Relaxed structures from a DFT study of Se on O's site in Al2O3 (R-3c)

They can include metastable forms and reference structures, such as a clean host or a free molecule. Learned potentials proposed many of the starting structures, and made any amorphous part.

A periodic cell (Al32O47Se), relaxed in r2SCAN:
80
Lattice="-4.7595 -8.2436 0 -9.5189 0 0 -4.7595 -2.7479 -8.6638" pbc="T T T"
Al -7.165 -4.114 -8.456
Al -14.251 -8.216 -8.44
Al -9.532 -8.212 -8.438
Al -11.907 -4.094 -8.402
O -8.599 -9.561 -7.666
O -15.91 -8.223 -7.653
O -11.099 -2.566 -7.666
O -13.359 -9.598 -7.591
O -11.178 -8.344 -7.593
O -13.544 -6.743 -7.573
O -8.801 -6.729 -7.592
O -10.993 -5.469 -7.552
O -6.223 -5.454 -7.598
O -13.594 -4.231 -7.635
O -8.796 -4.227 -7.589
O -6.467 -2.623 -7.618
Al -4.852 -2.692 -6.867
Al -7.147 -6.76 -6.751
Al -11.901 -6.873 -6.732
Al -9.5 -2.75 -6.747
Al -16.467 -9.34 -6.396
Al -11.932 -9.605 -6.257
Al -9.514 -5.512 -6.262
Al -14.264 -5.462 -6.24
O -14.914 -9.68 -5.462
O -7.861 -8.048 -5.458
O -10.313 -9.708 -5.429
O -12.632 -8.147 -5.407
O -15.194 -6.855 -5.422
O -10.435 -6.885 -5.41
O -12.62 -5.691 -5.375
O -7.872 -5.592 -5.423
O -10.154 -4.058 -5.368
O -5.552 -4.032 -5.401
Se -12.662 -2.748 -5.416
O -8.056 -2.747 -5.416
Al -9.504 -8.277 -4.59
Al -14.273 -8.226 -4.568
Al -7.173 -4.133 -4.574
Al -11.711 -4.397 -4.433
Al -11.906 -6.978 -4.081
Al -7.142 -6.866 -4.099
Al -9.502 -2.746 -4.083
Al -4.855 -2.801 -3.971
O -6.234 -8.269 -3.279
O -8.785 -6.995 -3.259
O -10.983 -8.284 -3.233
O -13.56 -7.009 -3.239
O -11.15 -5.516 -3.178
O -6.42 -5.394 -3.238
O -3.839 -4.177 -3.167
O -8.599 -4.14 -3.24
O -11.101 -2.925 -3.164
O -6.467 -2.872 -3.212
O -8.797 -1.267 -3.241
O -4.075 -1.264 -3.198
Al -9.492 -5.522 -2.391
Al -4.772 -5.526 -2.395
Al -7.165 -1.381 -2.376
Al -2.389 -1.399 -2.428
Al -14.302 -8.256 -1.931
Al -9.529 -8.252 -1.921
Al -11.91 -4.119 -1.867
Al -7.152 -4.123 -1.914
O -12.646 -8.361 -1.093
O -7.878 -8.351 -1.093
O -10.235 -6.756 -1.087
O -5.51 -6.763 -1.102
O -12.828 -5.494 -1.084
O -8.059 -5.495 -1.084
O -10.235 -4.235 -1.08
O -5.509 -4.226 -1.067
O -7.877 -2.64 -1.073
O -3.127 -2.63 -1.074
O -10.462 -1.368 -1.093
O -5.703 -1.379 -1.074
Al -11.911 -6.872 -0.301
Al -7.152 -6.867 -0.253
Al -9.528 -2.739 -0.247
Al -4.783 -2.733 -0.235

A periodic cell (Al32O47Se, charge +2), relaxed in r2SCAN:
80
Lattice="-4.7595 -8.2436 0 -9.5189 0 0 -4.7595 -2.7479 -8.6638" pbc="T T T"
Al -9.61 -8.21 -8.479
Al -11.955 -4.215 -8.463
Al -7.189 -4.122 -8.48
Al -14.294 -8.246 -8.419
O -8.776 -9.62 -7.818
O -13.405 -9.632 -7.574
O -11.222 -8.361 -7.595
O -15.972 -8.302 -7.574
O -13.575 -6.77 -7.558
O -8.852 -6.735 -7.619
O -11.009 -5.508 -7.566
O -6.239 -5.462 -7.599
O -13.603 -4.258 -7.623
O -8.814 -4.243 -7.598
O -6.514 -2.636 -7.64
O -11.255 -2.793 -7.417
Al -4.894 -2.699 -6.934
Al -7.249 -6.705 -6.824
Al -11.912 -6.885 -6.729
Al -9.42 -2.797 -6.675
Al -11.911 -9.608 -6.267
Al -14.266 -5.513 -6.264
Al -9.545 -5.516 -6.258
Al -16.095 -8.836 -5.893
Se -12.348 -2.624 -5.895
O -10.23 -9.775 -5.45
O -14.72 -9.701 -5.353
O -12.565 -8.141 -5.376
O -7.958 -7.947 -5.406
O -15.213 -7.014 -5.446
O -10.437 -6.878 -5.397
O -12.621 -5.645 -5.388
O -7.853 -5.569 -5.447
O -5.45 -4.011 -5.419
O -7.988 -2.77 -5.406
O -10.136 -4.057 -5.346
Al -9.537 -8.28 -4.578
Al -7.135 -4.142 -4.585
Al -14.115 -8.221 -4.435
Al -11.748 -4.308 -4.44
Al -11.847 -6.921 -4.072
Al -7.189 -6.836 -4.05
Al -9.446 -2.76 -4.026
Al -4.904 -2.803 -4.028
O -3.973 -1.362 -3.407
O -6.233 -8.284 -3.328
O -6.398 -5.381 -3.291
O -3.818 -4.115 -3.303
O -10.944 -8.292 -3.232
O -13.511 -6.987 -3.221
O -8.817 -7 -3.196
O -11.155 -5.457 -3.187
O -8.586 -4.155 -3.222
O -11.12 -2.902 -3.227
O -6.466 -2.871 -3.219
O -8.766 -1.262 -3.177
Al -9.518 -5.505 -2.366
Al -4.762 -5.497 -2.428
Al -7.139 -1.378 -2.37
Al -2.387 -1.396 -2.441
Al -14.284 -8.248 -1.862
Al -9.569 -8.206 -1.877
Al -11.912 -4.111 -1.884
Al -7.171 -4.141 -1.92
O -5.576 -6.751 -1.175
O -12.617 -8.375 -1.055
O -7.91 -8.378 -1.131
O -12.863 -5.455 -1.117
O -8.1 -5.51 -1.078
O -10.27 -4.249 -1.063
O -5.522 -4.222 -1.112
O -7.896 -2.666 -1.076
O -3.14 -2.635 -1.102
O -10.474 -1.373 -1.094
O -5.695 -1.375 -1.071
O -10.32 -6.783 -0.988
Al -7.188 -6.883 -0.275
Al -9.556 -2.761 -0.252
Al -12.029 -6.823 -0.206
Al -4.79 -2.748 -0.25

A periodic cell (Al32O47Se, charge +4), relaxed in r2SCAN:
80
Lattice="-4.7595 -8.2436 0 -9.5189 0 0 -4.7595 -2.7479 -8.6638" pbc="T T T"
Al -7.137 -4.11 -8.45
Al -14.271 -8.226 -8.449
Al -9.536 -8.233 -8.416
Al -11.905 -4.115 -8.381
O -15.928 -8.293 -7.663
O -8.771 -4.221 -7.674
O -13.378 -9.583 -7.578
O -11.167 -8.343 -7.563
O -8.735 -6.759 -7.646
O -13.579 -6.737 -7.616
O -6.188 -5.437 -7.586
O -6.482 -2.608 -7.607
O -8.588 -9.622 -7.541
O -10.97 -5.485 -7.536
O -13.505 -4.164 -7.461
O -11.2 -2.622 -7.511
Al -4.898 -2.711 -6.862
Al -11.959 -6.907 -6.808
Al -7.07 -6.825 -6.774
Al -9.477 -2.748 -6.802
Al -9.309 -5.508 -6.465
Al -16.567 -9.423 -6.425
Al -11.919 -9.593 -6.267
Al -14.279 -5.475 -6.256
O -7.796 -5.607 -5.471
O -9.967 -4.048 -5.494
O -15.066 -9.777 -5.413
O -10.203 -9.687 -5.431
O -12.65 -8.182 -5.381
O -7.862 -8.125 -5.446
O -15.196 -6.873 -5.441
O -10.416 -6.735 -5.406
O -12.68 -5.789 -5.419
O -5.399 -3.899 -5.382
O -8.006 -2.721 -5.423
Al -11.157 -5.12 -4.935
Al -14.357 -8.255 -4.571
Al -9.488 -8.165 -4.581
Al -7.154 -4.141 -4.582
Se -12.335 -3.215 -4.551
Al -7.141 -6.847 -4.107
Al -9.391 -2.718 -4.127
Al -12.07 -7.094 -3.971
Al -5.085 -2.542 -3.984
O -6.262 -8.224 -3.256
O -8.805 -6.962 -3.276
O -6.423 -5.346 -3.278
O -8.644 -4.133 -3.259
O -3.911 -3.885 -3.262
O -11.188 -2.739 -3.275
O -10.994 -8.291 -3.238
O -13.648 -6.98 -3.212
O -11.206 -5.467 -3.213
O -6.576 -2.833 -3.197
O -8.834 -1.235 -3.236
O -4.07 -1.221 -3.246
Al -9.504 -5.513 -2.383
Al -4.862 -5.539 -2.361
Al -7.224 -1.355 -2.321
Al -2.437 -1.249 -2.341
Al -14.329 -8.232 -1.905
Al -9.564 -8.221 -1.908
Al -11.906 -4.146 -1.857
Al -7.199 -4.098 -1.904
O -12.668 -8.339 -1.067
O -7.908 -8.325 -1.087
O -10.268 -6.751 -1.083
O -5.524 -6.749 -1.051
O -12.873 -5.494 -1.13
O -8.079 -5.483 -1.086
O -10.262 -4.214 -1.128
O -5.504 -4.214 -1.123
O -3.103 -2.622 -1.13
O -10.465 -1.357 -1.079
O -5.721 -1.355 -1.075
O -7.904 -2.612 -1.034
Al -11.923 -6.862 -0.309
Al -9.546 -2.749 -0.251
Al -4.766 -2.725 -0.335
Al -7.18 -6.851 -0.249

A periodic cell (Al32O47Se, charge +1, atomic moments summing to 0.8 μB), relaxed in r2SCAN:
80
Lattice="-4.7595 -8.2436 0 -9.5189 0 0 -4.7595 -2.7479 -8.6638" pbc="T T T"
Al -14.244 -8.203 -8.434
Al -9.534 -8.208 -8.427
Al -11.896 -4.096 -8.404
Al -7.167 -4.109 -8.447
O -15.906 -8.197 -7.665
O -13.365 -9.59 -7.585
O -8.591 -9.561 -7.631
O -11.179 -8.34 -7.581
O -13.542 -6.715 -7.565
O -8.794 -6.725 -7.587
O -6.201 -5.428 -7.582
O -8.794 -4.222 -7.583
O -11.119 -2.571 -7.625
O -6.485 -2.615 -7.616
O -10.987 -5.463 -7.55
O -13.547 -4.166 -7.53
Al -4.899 -2.651 -6.838
Al -11.895 -6.861 -6.728
Al -7.141 -6.74 -6.749
Al -9.49 -2.746 -6.738
Al -16.446 -9.303 -6.415
Al -11.949 -9.59 -6.253
Al -9.513 -5.51 -6.262
Al -14.262 -5.46 -6.218
O -14.916 -9.673 -5.456
O -7.855 -8.061 -5.451
O -10.306 -9.718 -5.431
O -12.632 -8.133 -5.398
O -10.436 -6.88 -5.403
O -15.195 -6.85 -5.413
O -12.613 -5.667 -5.363
O -7.873 -5.596 -5.418
O -10.155 -4.057 -5.359
O -5.546 -4.012 -5.384
Se -12.601 -2.743 -5.407
O -8.056 -2.743 -5.407
Al -9.504 -8.269 -4.598
Al -14.273 -8.22 -4.554
Al -7.188 -4.141 -4.562
Al -11.684 -4.424 -4.399
Al -11.903 -6.988 -4.067
Al -7.137 -6.868 -4.088
Al -9.489 -2.74 -4.076
Al -4.9 -2.836 -3.974
O -6.228 -8.266 -3.267
O -4.029 -1.322 -3.282
O -10.962 -8.3 -3.235
O -13.554 -7.005 -3.228
O -8.782 -7.014 -3.249
O -6.42 -5.389 -3.234
O -3.832 -4.168 -3.183
O -8.605 -4.141 -3.23
O -11.115 -2.918 -3.186
O -6.487 -2.872 -3.197
O -8.795 -1.263 -3.232
O -11.147 -5.533 -3.148
Al -9.485 -5.528 -2.38
Al -4.774 -5.522 -2.388
Al -7.166 -1.375 -2.369
Al -2.375 -1.392 -2.41
Al -14.296 -8.249 -1.921
Al -9.528 -8.246 -1.92
Al -7.156 -4.117 -1.897
Al -11.911 -4.119 -1.847
O -12.638 -8.357 -1.08
O -7.879 -8.358 -1.106
O -10.232 -6.76 -1.069
O -5.506 -6.761 -1.087
O -12.836 -5.491 -1.075
O -8.06 -5.491 -1.075
O -10.232 -4.223 -1.08
O -5.505 -4.221 -1.066
O -3.119 -2.625 -1.071
O -10.447 -1.362 -1.072
O -5.687 -1.374 -1.079
O -7.879 -2.623 -1.045
Al -11.912 -6.865 -0.306
Al -7.155 -6.865 -0.253
Al -9.53 -2.736 -0.233
Al -4.777 -2.732 -0.231

A periodic cell (Al32O47Se, charge +3, atomic moments summing to 0.8 μB), relaxed in r2SCAN:
80
Lattice="-4.7595 -8.2436 0 -9.5189 0 0 -4.7595 -2.7479 -8.6638" pbc="T T T"
Al -9.608 -8.221 -8.457
Al -11.954 -4.229 -8.476
Al -7.206 -4.132 -8.494
Al -14.288 -8.238 -8.433
O -8.756 -9.716 -7.755
O -13.405 -9.617 -7.576
O -11.209 -8.374 -7.577
O -15.976 -8.29 -7.587
O -13.574 -6.771 -7.559
O -8.871 -6.746 -7.618
O -11.015 -5.511 -7.569
O -6.237 -5.456 -7.597
O -13.592 -4.26 -7.605
O -8.824 -4.25 -7.598
O -6.548 -2.649 -7.64
O -11.229 -2.776 -7.471
Al -4.978 -2.805 -6.906
Al -7.28 -6.676 -6.841
Al -11.91 -6.888 -6.729
Al -9.399 -2.785 -6.693
Al -11.91 -9.602 -6.26
Al -14.262 -5.537 -6.263
Al -9.568 -5.502 -6.263
Se -12.298 -2.489 -6.012
Al -16.007 -8.722 -5.879
O -10.194 -9.801 -5.457
O -12.557 -8.136 -5.368
O -7.946 -7.94 -5.408
O -15.2 -7.02 -5.443
O -10.437 -6.869 -5.394
O -12.625 -5.628 -5.389
O -7.869 -5.558 -5.449
O -10.214 -4.015 -5.376
O -5.436 -4.014 -5.423
O -7.994 -2.771 -5.408
O -14.709 -9.694 -5.347
Al -9.529 -8.273 -4.579
Al -7.14 -4.139 -4.579
Al -14.087 -8.223 -4.402
Al -11.789 -4.31 -4.424
Al -11.835 -6.919 -4.064
Al -7.2 -6.831 -4.035
Al -9.455 -2.754 -4.028
Al -4.899 -2.797 -4.003
O -3.972 -1.353 -3.405
O -6.224 -8.271 -3.319
O -6.398 -5.386 -3.285
O -3.823 -4.119 -3.297
O -11.157 -2.887 -3.276
O -10.942 -8.299 -3.238
O -13.501 -6.983 -3.204
O -8.822 -7 -3.201
O -11.164 -5.449 -3.18
O -8.599 -4.157 -3.238
O -6.47 -2.878 -3.223
O -8.767 -1.267 -3.168
Al -9.519 -5.506 -2.373
Al -4.768 -5.503 -2.414
Al -7.136 -1.382 -2.374
Al -2.389 -1.388 -2.446
Al -9.565 -8.214 -1.887
Al -11.919 -4.125 -1.868
Al -7.174 -4.142 -1.919
Al -14.28 -8.26 -1.849
O -7.909 -8.381 -1.135
O -5.545 -6.767 -1.119
O -12.868 -5.478 -1.076
O -8.095 -5.509 -1.082
O -10.271 -4.244 -1.074
O -5.522 -4.237 -1.111
O -7.9 -2.668 -1.077
O -3.144 -2.645 -1.102
O -10.477 -1.382 -1.096
O -5.696 -1.383 -1.079
O -12.614 -8.379 -1.049
O -10.305 -6.782 -1.002
Al -7.197 -6.886 -0.271
Al -9.559 -2.765 -0.257
Al -4.8 -2.759 -0.257
Al -11.983 -6.841 -0.226

A periodic cell (Al32O47Se, charge +6), relaxed in r2SCAN:
80
Lattice="-4.7595 -8.2436 0 -9.5189 0 0 -4.7595 -2.7479 -8.6638" pbc="T T T"
Al -14.251 -8.203 -8.458
Al -9.564 -8.231 -8.447
Al -11.898 -4.134 -8.417
Al -7.194 -4.11 -8.25
O -15.958 -8.2 -7.747
O -8.627 -9.652 -7.646
O -13.423 -9.593 -7.553
O -11.181 -8.376 -7.584
O -8.801 -6.787 -7.572
O -13.568 -6.731 -7.589
O -10.986 -5.494 -7.581
O -6.178 -5.419 -7.56
O -11.173 -2.6 -7.608
O -6.503 -2.606 -7.561
O -8.832 -4.263 -7.54
O -13.499 -4.168 -7.5
Al -4.891 -2.743 -6.874
Al -16.614 -9.434 -6.755
Al -11.913 -6.878 -6.783
Al -7.123 -6.741 -6.835
Al -9.527 -2.777 -6.789
Al -11.939 -9.614 -6.28
Al -14.266 -5.494 -6.26
Al -9.563 -5.508 -6.284
O -15.126 -9.593 -5.459
O -10.121 -9.808 -5.4
O -7.906 -8.282 -5.439
O -12.599 -8.157 -5.413
O -15.26 -6.888 -5.419
O -10.477 -6.846 -5.417
O -12.657 -5.678 -5.406
O -7.899 -5.641 -5.447
O -5.449 -3.987 -5.417
O -10.328 -3.941 -5.379
O -8.11 -2.746 -5.421
Al -14.201 -8.167 -4.623
Al -9.642 -8.196 -4.618
Al -7.166 -4.155 -4.601
Al -11.822 -4.43 -4.509
Se -11.975 -1.562 -4.458
Al -11.918 -6.962 -4.077
Al -7.192 -6.771 -4.129
Al -9.373 -2.798 -4.054
Al -4.957 -2.856 -4.027
O -6.497 -8.476 -3.418
O -10.942 -8.314 -3.264
O -8.799 -7.061 -3.285
O -13.621 -7.03 -3.258
O -6.415 -5.385 -3.285
O -8.599 -4.184 -3.272
O -3.762 -4.074 -3.348
O -11.127 -2.688 -3.259
O -3.886 -1.428 -3.285
O -8.847 -1.238 -3.269
O -11.185 -5.441 -3.203
O -6.506 -2.884 -3.243
Al -9.504 -5.518 -2.414
Al -4.81 -5.523 -2.426
Al -7.154 -1.405 -2.391
Al -2.378 -1.377 -1.992
Al -14.196 -8.261 -1.855
Al -9.562 -8.199 -1.867
Al -7.168 -4.13 -1.897
Al -11.935 -4.18 -1.828
O -10.252 -4.182 -1.153
O -12.582 -8.382 -1.12
O -5.545 -6.814 -1.145
O -10.25 -6.724 -1.118
O -12.896 -5.53 -1.149
O -8.082 -5.507 -1.096
O -5.491 -4.249 -1.121
O -7.882 -2.623 -1.08
O -5.652 -1.39 -1.118
O -7.933 -8.363 -1.022
O -3.097 -2.685 -1.006
O -10.413 -1.317 -1.013
Al -11.908 -6.869 -0.482
Al -7.168 -6.851 -0.25
Al -4.802 -2.773 -0.239
Al -9.51 -2.75 -0.243

A periodic cell (Al32O47Se, charge +5, atomic moments summing to 0.8 μB), relaxed in r2SCAN:
80
Lattice="-4.7595 -8.2436 0 -9.5189 0 0 -4.7595 -2.7479 -8.6638" pbc="T T T"
Al -14.247 -8.212 -8.463
Al -9.555 -8.238 -8.448
Al -11.897 -4.144 -8.429
Al -7.177 -4.128 -8.305
O -15.942 -8.209 -7.743
O -8.616 -9.661 -7.641
O -13.417 -9.603 -7.559
O -11.177 -8.38 -7.576
O -8.785 -6.795 -7.576
O -13.559 -6.741 -7.592
O -10.978 -5.504 -7.585
O -6.179 -5.435 -7.561
O -8.813 -4.276 -7.554
O -11.166 -2.615 -7.629
O -6.505 -2.62 -7.575
O -13.497 -4.176 -7.506
Al -4.895 -2.751 -6.883
Al -16.595 -9.448 -6.764
Al -11.909 -6.886 -6.779
Al -7.113 -6.762 -6.808
Al -9.515 -2.793 -6.796
Al -11.935 -9.62 -6.272
Al -14.259 -5.507 -6.263
Al -9.546 -5.528 -6.285
O -15.122 -9.654 -5.471
O -10.144 -9.815 -5.413
O -7.894 -8.312 -5.439
O -12.623 -8.166 -5.41
O -15.244 -6.896 -5.421
O -10.467 -6.872 -5.425
O -12.643 -5.673 -5.418
O -7.887 -5.674 -5.429
O -10.303 -3.98 -5.396
O -5.442 -3.994 -5.421
O -8.097 -2.77 -5.429
Al -14.237 -8.186 -4.572
Al -9.625 -8.219 -4.607
Al -7.163 -4.18 -4.601
Al -11.804 -4.437 -4.499
Se -12.017 -1.683 -4.495
Al -11.91 -6.97 -4.089
Al -7.134 -6.811 -4.065
Al -9.368 -2.825 -4.063
Al -4.97 -2.868 -4.018
O -10.951 -8.32 -3.265
O -8.785 -7.081 -3.285
O -13.565 -7.003 -3.255
O -6.389 -5.368 -3.276
O -8.591 -4.208 -3.273
O -3.772 -4.093 -3.344
O -3.977 -1.437 -3.269
O -8.837 -1.27 -3.283
O -6.279 -8.245 -3.207
O -11.168 -5.471 -3.208
O -6.52 -2.886 -3.245
O -11.102 -2.829 -3.243
Al -9.495 -5.541 -2.417
Al -4.777 -5.512 -2.421
Al -7.176 -1.403 -2.396
Al -2.343 -1.315 -2.085
Al -14.264 -8.24 -1.908
Al -9.558 -8.225 -1.881
Al -7.156 -4.135 -1.9
Al -11.909 -4.154 -1.847
O -12.621 -8.387 -1.136
O -5.513 -6.774 -1.099
O -10.245 -6.745 -1.122
O -12.867 -5.506 -1.142
O -8.069 -5.515 -1.099
O -10.235 -4.201 -1.143
O -5.479 -4.236 -1.118
O -7.882 -2.635 -1.079
O -5.666 -1.393 -1.111
O -7.928 -8.362 -1.031
O -3.084 -2.652 -1.047
O -10.417 -1.334 -1.015
Al -11.916 -6.883 -0.509
Al -7.158 -6.857 -0.245
Al -9.51 -2.754 -0.243
Al -4.781 -2.767 -0.245

A periodic cell (Al32O47Se, charge +6), relaxed in r2SCAN:
80
Lattice="-4.7595 -8.2436 0 -9.5189 0 0 -4.7595 -2.7479 -8.6638" pbc="T T T"
Al -9.507 -5.472 -8.63
Al -14.245 -8.205 -8.42
Al -9.483 -8.168 -8.391
Al -11.871 -4.147 -8.381
Al -7.185 -4.089 -8.409
Al -4.752 -2.711 -8.307
O -15.921 -8.262 -7.65
O -6.423 -2.604 -7.662
O -13.359 -9.61 -7.612
O -8.563 -9.586 -7.615
O -11.138 -8.33 -7.62
O -13.517 -6.715 -7.599
O -6.21 -5.436 -7.626
O -13.529 -4.183 -7.601
O -11.185 -2.617 -7.584
O -8.773 -6.73 -7.534
O -10.962 -5.472 -7.535
O -8.777 -4.209 -7.542
Al -11.877 -6.872 -6.745
Al -7.107 -6.779 -6.746
Al -9.522 -2.726 -6.741
Al -16.546 -9.431 -6.433
Al -11.936 -9.626 -6.349
Al -14.232 -5.496 -6.334
Al -9.501 -5.482 -6.138
O -15.035 -9.719 -5.461
O -12.595 -8.12 -5.454
O -15.193 -6.825 -5.461
O -10.27 -9.659 -5.41
O -7.875 -8.17 -5.428
O -10.45 -6.849 -5.377
O -7.844 -5.597 -5.381
O -12.631 -5.524 -5.408
O -10.248 -3.987 -5.392
O -5.544 -3.993 -5.439
O -8.042 -2.726 -5.42
Se -4.492 -2.719 -5.07
Al -14.271 -8.221 -4.71
Al -9.49 -8.141 -4.535
Al -7.198 -4.099 -4.512
Al -11.729 -4.296 -4.44
Al -11.891 -6.929 -4.094
Al -7.107 -6.842 -4.105
Al -9.512 -2.721 -4.119
O -4.007 -1.42 -3.383
O -6.205 -8.236 -3.308
O -13.54 -6.979 -3.3
O -3.879 -4.078 -3.304
O -11.188 -2.867 -3.274
O -8.789 -1.247 -3.303
O -10.953 -8.263 -3.206
O -8.764 -7.013 -3.234
O -11.168 -5.434 -3.186
O -6.392 -5.373 -3.216
O -8.595 -4.096 -3.243
O -6.381 -2.839 -3.22
Al -2.322 -1.332 -2.463
Al -4.74 -5.554 -2.449
Al -9.481 -5.488 -2.408
Al -4.776 -2.759 -2.381
Al -7.199 -1.369 -2.442
Al -14.272 -8.238 -2.165
Al -9.537 -8.137 -1.873
Al -11.816 -4.143 -1.859
Al -7.189 -4.126 -1.905
O -5.432 -4.099 -1.155
O -3.221 -2.655 -1.18
O -5.562 -1.453 -1.168
O -7.87 -8.392 -1.148
O -10.239 -6.718 -1.072
O -12.849 -5.458 -1.118
O -8.055 -5.489 -1.094
O -10.204 -4.206 -1.098
O -7.83 -2.592 -1.087
O -12.72 -8.324 -1.024
O -5.427 -6.849 -1.023
O -10.369 -1.278 -1.039
Al -7.184 -6.853 -0.284
Al -11.866 -6.802 -0.31
Al -9.483 -2.769 -0.269

A periodic cell (Al32O47Se, charge +3, atomic moments summing to 0.8 μB), relaxed in r2SCAN:
80
Lattice="-4.7595 -8.2436 0 -9.5189 0 0 -4.7595 -2.7479 -8.6638" pbc="T T T"
Al -14.24 -8.249 -8.434
Al -9.516 -8.146 -8.415
Al -11.829 -4.185 -8.408
Al -7.2 -4.135 -8.384
Al -4.735 -2.726 -8.281
O -8.533 -9.513 -7.716
O -13.524 -4.312 -7.717
O -13.356 -9.628 -7.569
O -11.138 -8.388 -7.569
O -15.899 -8.266 -7.647
O -13.524 -6.787 -7.594
O -8.776 -6.723 -7.571
O -10.964 -5.528 -7.56
O -6.199 -5.482 -7.607
O -8.819 -4.231 -7.556
O -6.403 -2.656 -7.604
O -11.215 -2.622 -7.553
Al -7.139 -6.799 -6.756
Al -11.877 -6.915 -6.728
Al -9.518 -2.751 -6.726
Al -16.533 -9.421 -6.44
Al -14.254 -5.587 -6.324
Al -11.85 -9.669 -6.244
Al -9.532 -5.498 -6.223
Se -4.122 -2.916 -5.696
O -15.04 -9.737 -5.447
O -12.616 -8.153 -5.422
O -7.888 -8.186 -5.437
O -15.22 -6.892 -5.448
O -10.442 -6.876 -5.387
O -12.635 -5.636 -5.415
O -7.851 -5.613 -5.41
O -5.423 -4.147 -5.363
O -10.286 -4.011 -5.395
O -8.064 -2.774 -5.413
O -10.383 -9.677 -5.144
Al -14.277 -8.255 -4.668
Al -9.509 -8.201 -4.524
Al -11.853 -4.256 -4.467
Al -7.179 -4.127 -4.531
Al -11.9 -6.921 -4.083
Al -7.136 -6.869 -4.091
Al -9.539 -2.765 -4.094
Al -4.826 -2.666 -3.56
O -6.229 -8.253 -3.275
O -13.571 -6.977 -3.276
O -8.617 -4.137 -3.251
O -11.206 -2.841 -3.256
O -8.804 -1.264 -3.28
O -8.786 -6.976 -3.248
O -11.185 -5.422 -3.22
O -6.402 -5.405 -3.219
O -3.837 -4.111 -3.169
O -6.49 -2.899 -3.173
O -11.015 -8.233 -3.147
O -4.01 -1.192 -3.148
Al -9.52 -5.502 -2.42
Al -4.745 -5.504 -2.402
Al -7.196 -1.384 -2.381
Al -2.368 -1.339 -2.365
Al -14.298 -8.238 -2.135
Al -9.522 -8.216 -1.877
Al -7.163 -4.152 -1.893
Al -11.887 -4.105 -1.888
O -7.866 -8.355 -1.055
O -10.236 -6.748 -1.067
O -12.834 -5.468 -1.121
O -8.059 -5.51 -1.075
O -10.235 -4.233 -1.114
O -5.489 -4.245 -1.071
O -7.861 -2.644 -1.099
O -3.096 -2.614 -1.063
O -5.697 -1.377 -1.063
O -12.755 -8.327 -1.013
O -5.453 -6.886 -0.991
O -10.367 -1.288 -1.024
Al -11.879 -6.798 -0.333
Al -9.497 -2.81 -0.282
Al -7.19 -6.867 -0.217
Al -4.754 -2.744 -0.198

A periodic cell (Al32O47Se, charge +4), relaxed in r2SCAN:
80
Lattice="-4.7595 -8.2436 0 -9.5189 0 0 -4.7595 -2.7479 -8.6638" pbc="T T T"
Al -14.254 -8.22 -8.418
Al -9.475 -8.165 -8.397
Al -11.863 -4.167 -8.408
Al -7.193 -4.086 -8.398
Al -4.742 -2.721 -8.264
O -11.149 -8.311 -7.652
O -6.229 -5.469 -7.661
O -13.351 -9.6 -7.588
O -8.557 -9.575 -7.643
O -15.916 -8.3 -7.62
O -13.533 -6.731 -7.595
O -8.774 -6.721 -7.554
O -10.958 -5.487 -7.556
O -13.532 -4.23 -7.648
O -8.797 -4.211 -7.553
O -11.192 -2.635 -7.586
O -6.411 -2.604 -7.642
Al -11.882 -6.87 -6.746
Al -7.111 -6.805 -6.747
Al -9.525 -2.721 -6.737
Al -16.613 -9.491 -6.402
Al -11.898 -9.621 -6.322
Al -14.248 -5.482 -6.339
Al -9.506 -5.482 -6.169
O -15.048 -9.725 -5.457
O -10.253 -9.564 -5.485
O -12.605 -8.117 -5.454
O -15.193 -6.831 -5.462
O -5.576 -4.057 -5.517
O -7.867 -8.154 -5.423
O -10.445 -6.85 -5.39
O -7.845 -5.591 -5.399
O -12.631 -5.541 -5.416
O -10.264 -3.992 -5.395
O -8.047 -2.726 -5.422
Se -4.497 -2.73 -5.122
Al -14.279 -8.224 -4.703
Al -9.491 -8.164 -4.518
Al -7.163 -4.094 -4.527
Al -11.767 -4.282 -4.43
Al -11.884 -6.92 -4.097
Al -7.115 -6.83 -4.104
Al -9.52 -2.731 -4.114
O -6.198 -8.217 -3.295
O -13.533 -6.983 -3.29
O -8.603 -4.102 -3.254
O -11.196 -2.837 -3.275
O -8.794 -1.249 -3.298
O -10.979 -8.245 -3.203
O -8.764 -6.951 -3.248
O -11.137 -5.441 -3.205
O -6.379 -5.378 -3.214
O -3.753 -4.198 -3.162
O -6.456 -2.856 -3.182
O -3.987 -1.168 -3.16
Al -4.735 -2.745 -2.647
Al -4.724 -5.557 -2.413
Al -9.483 -5.485 -2.41
Al -7.194 -1.365 -2.425
Al -2.327 -1.296 -2.415
Al -14.267 -8.235 -2.152
Al -9.485 -8.174 -1.902
Al -11.856 -4.16 -1.867
Al -7.18 -4.116 -1.916
O -5.423 -4.117 -1.174
O -3.204 -2.631 -1.172
O -5.614 -1.439 -1.152
O -7.842 -8.343 -1.07
O -10.22 -6.745 -1.069
O -12.825 -5.491 -1.068
O -8.056 -5.476 -1.089
O -10.226 -4.221 -1.102
O -7.856 -2.61 -1.084
O -12.723 -8.331 -1.022
O -5.425 -6.849 -1.019
O -10.369 -1.274 -1.04
Al -11.846 -6.822 -0.29
Al -7.175 -6.829 -0.257
Al -9.499 -2.781 -0.27
Al -4.751 -2.725 -0.057
